Relaxed structures: Fe3CoNi8

A uniaxial stress strained Fe3CoNi8 along [001]. Positive strain is tensile. Indices refer to the conventional cell of the ordered crystal (P2/m). On the cubic axes of the simpler crystal in which Co and Ni aren't told apart, [001] is of the type <210>. The atoms and the rest of the lattice relaxed, so that the only stress is the imposed one.

Fe3CoNi8 (P2/m), +0.75% uniaxial strain along [001], spin-polarized, relaxed in PBE:
{"group": "P2/m", "cell": {"a": 5.032, "b": 3.511, "c": 7.965, "beta": 108.09}, "sites": [["Co", "1e", 0.5, 0.5, 0], ["Fe", "1c", 0, 0, 0.5], ["Fe", "2m", 0.3362, 0, 0.1644], ["Ni", "1b", 0, 0.5, 0], ["Ni", "1g", 0.5, 0, 0.5], ["Ni", "2m", 0.1645, 0, 0.8332], ["Ni", "2n", 0.1691, 0.5, 0.3338], ["Ni", "2n", 0.3319, 0.5, 0.6665]]}

Fe3CoNi8 (P2/m), +1.5% uniaxial strain along [001], spin-polarized, relaxed in PBE:
{"group": "P2/m", "cell": {"a": 5.037, "b": 3.496, "c": 8.018, "beta": 108.22}, "sites": [["Co", "1e", 0.5, 0.5, 0], ["Fe", "1g", 0.5, 0, 0.5], ["Fe", "2m", 0.1717, 0, 0.8356], ["Ni", "1b", 0, 0.5, 0], ["Ni", "1c", 0, 0, 0.5], ["Ni", "2m", 0.3313, 0, 0.1667], ["Ni", "2n", 0.1648, 0.5, 0.3339], ["Ni", "2n", 0.3344, 0.5, 0.6665]]}

Fe3CoNi8 (P2/m), +2.25% uniaxial strain along [001], spin-polarized, relaxed in PBE:
{"group": "P2/m", "cell": {"a": 5.041, "b": 3.482, "c": 8.046, "beta": 107.8}, "sites": [["Co", "1e", 0.5, 0.5, 0], ["Fe", "1g", 0.5, 0, 0.5], ["Fe", "2m", 0.1716, 0, 0.8356], ["Ni", "1b", 0, 0.5, 0], ["Ni", "1c", 0, 0, 0.5], ["Ni", "2m", 0.3313, 0, "1/6"], ["Ni", "2n", 0.165, 0.5, 0.334], ["Ni", "2n", 0.3343, 0.5, 0.6665]]}

Fe3CoNi8 (P2/m), +2.25% uniaxial strain along [001], other dimensions held, spin-polarized, relaxed in PBE:
{"group": "P2/m", "cell": {"a": 5.037, "b": 3.525, "c": 8.084, "beta": 108.16}, "sites": [["Co", "1e", 0.5, 0.5, 0], ["Fe", "1c", 0, 0, 0.5], ["Fe", "2m", 0.3362, 0, 0.1643], ["Ni", "1b", 0, 0.5, 0], ["Ni", "1g", 0.5, 0, 0.5], ["Ni", "2m", 0.1645, 0, 0.8333], ["Ni", "2n", 0.1691, 0.5, 0.334], ["Ni", "2n", 0.3321, 0.5, 0.6666]]}
